Computed properties of Ba6Mo2N6O (R-3)

This crystal was modelled from Ba6Re2N6O (R-3) by replacing Re by Mo.

How was it computed?
Our DFT code relaxed the cell in PBEsol, with our DFT code's soft PAW datasets, plane waves to 500 eV, Gaussian smearing of 0.1 eV. A copy was also relaxed with the hybrid HSE06 (our DFT code) and the machine-learned potential PET-OMat-S.

Computing times, on virtual CPUs of a shared AMD EPYC server
Method | k-points | One run
PBEsol (our DFT code) | 5×5×5 | 75 s on 1 CPU
r2SCAN (our DFT code) | 5×5×5 | 45 s on 1 CPU
MS-PBEl (VASP) | 5×5×5 | not given
HSE06 (our DFT code) | 5×5×5 | 76 s on 8 CPUs
HSE06 (VASP) | 3×3×3 | not given
PET-OMat-S | n/a | under 1 s on 1 CPU
PBEsol+DMFT (w2dynamics) | 6×6×6 | not given
One run is the wall time to compute the 15-atom cell from scratch, at fixed geometry with those k-points, plus any analysis of its bands, orbitals and charges, which differs between methods. DMFT's k-points and times are for primitive cells, which can have fewer atoms, and one run covers its bands and all the iterations of its loop.

A machine-learned potential finds that this structure, once disturbed, distorts and gains at least 93 meV per atom.

Where are the atoms?
The crystal is trigonal (R-3). Its primitive cell in POSCAR format:
Ba6Mo2N6O
1.0
0 4.6501 5.7395
-4.0271 -2.3251 5.7395
4.0271 -2.3251 5.7395
N O Ba Mo
6 1 6 2
Direct
0.2556 0.4621 0.0098
0.7444 0.5379 0.9902
0.0098 0.2556 0.4621
0.9902 0.7444 0.5379
0.4621 0.0098 0.2556
0.5379 0.9902 0.7444
0 0 0
0.776 0.1574 0.319
0.224 0.8426 0.681
0.319 0.776 0.1574
0.681 0.224 0.8426
0.1574 0.319 0.776
0.8426 0.681 0.224
0.2553 0.2553 0.2553
0.7447 0.7447 0.7447

What is known of its stability?
At 0 K, PBEsol finds no imaginary vibration at the zone centre.

What does the calculation predict?
Property | PBEsol | HSE06 | PET-OMat-S
Band gap (eV) | 0.61 | 1.35 | n/a
Formation energy (eV/atom) | −1.050 | −0.996 | n/a
Volume per atom (Å³) | 21.50 | 22.23 | 23.01
Bulk modulus (GPa) | 56 | n/a | 54

In PBEsol the gap is indirect; the valence edge is mainly Mo d and Mo s. Dynamical mean-field theory (PBEsol+DMFT in w2dynamics; U = 3.7 eV and J = 0.53 eV on Mo d; a static U of 6 eV on N p and 8 eV on O p) describes the paramagnet at 600 K. Such results depend on U and J, and a gap is typically 0.6 eV off. The paramagnet is an insulator, whose states are 57% Mo d just below the gap and 10% just above. It has a gap of about 0.8 eV and no large unscreened d moment.